Relaxed structures: CSi5N8

A uniaxial stress strained CSi5N8 along [001]. Positive strain is tensile. The atoms and the rest of the lattice relaxed, so that the only stress is the imposed one.

CSi5N8 (I-4), -0.5% uniaxial strain along [001], relaxed in PBEsol (VASP):
{"group": "I-4", "cell": {"a": 6.38, "c": 6.133}, "sites": [["C", "2c", 0, 0.5, 0.25], ["N", "8g", 0.0237, 0.7842, 0.8375], ["N", "8g", 0.0256, 0.6954, 0.392], ["Si", "2a", 0, 0, 0], ["Si", "8g", 0.1404, 0.2535, 0.6188]]}

CSi5N8 (I-4), -1% uniaxial strain along [001], relaxed in PBEsol (VASP):
{"group": "I-4", "cell": {"a": 6.39, "c": 6.102}, "sites": [["C", "2c", 0, 0.5, 0.25], ["N", "8g", 0.0239, 0.7842, 0.8375], ["N", "8g", 0.0258, 0.6953, 0.3918], ["Si", "2a", 0, 0, 0], ["Si", "8g", 0.1409, 0.2534, 0.6187]]}

CSi5N8 (I-4), -1.5% uniaxial strain along [001], relaxed in PBEsol (VASP):
{"group": "I-4", "cell": {"a": 6.4, "c": 6.071}, "sites": [["C", "2c", 0, 0.5, 0.25], ["N", "8g", 0.0241, 0.7842, 0.8376], ["N", "8g", 0.026, 0.6952, 0.3916], ["Si", "2a", 0, 0, 0], ["Si", "8g", 0.1413, 0.2534, 0.6186]]}

CSi5N8 (I-4), -1.5% uniaxial strain along [001], other dimensions held, relaxed in PBEsol (VASP):
{"group": "I-4", "cell": {"a": 6.369, "c": 6.071}, "sites": [["C", "2c", 0, 0.5, 0.25], ["N", "8g", 0.0233, 0.7837, 0.8379], ["N", "8g", 0.0254, 0.6957, 0.3913], ["Si", "2a", 0, 0, 0], ["Si", "8g", 0.1413, 0.2534, 0.6185]]}
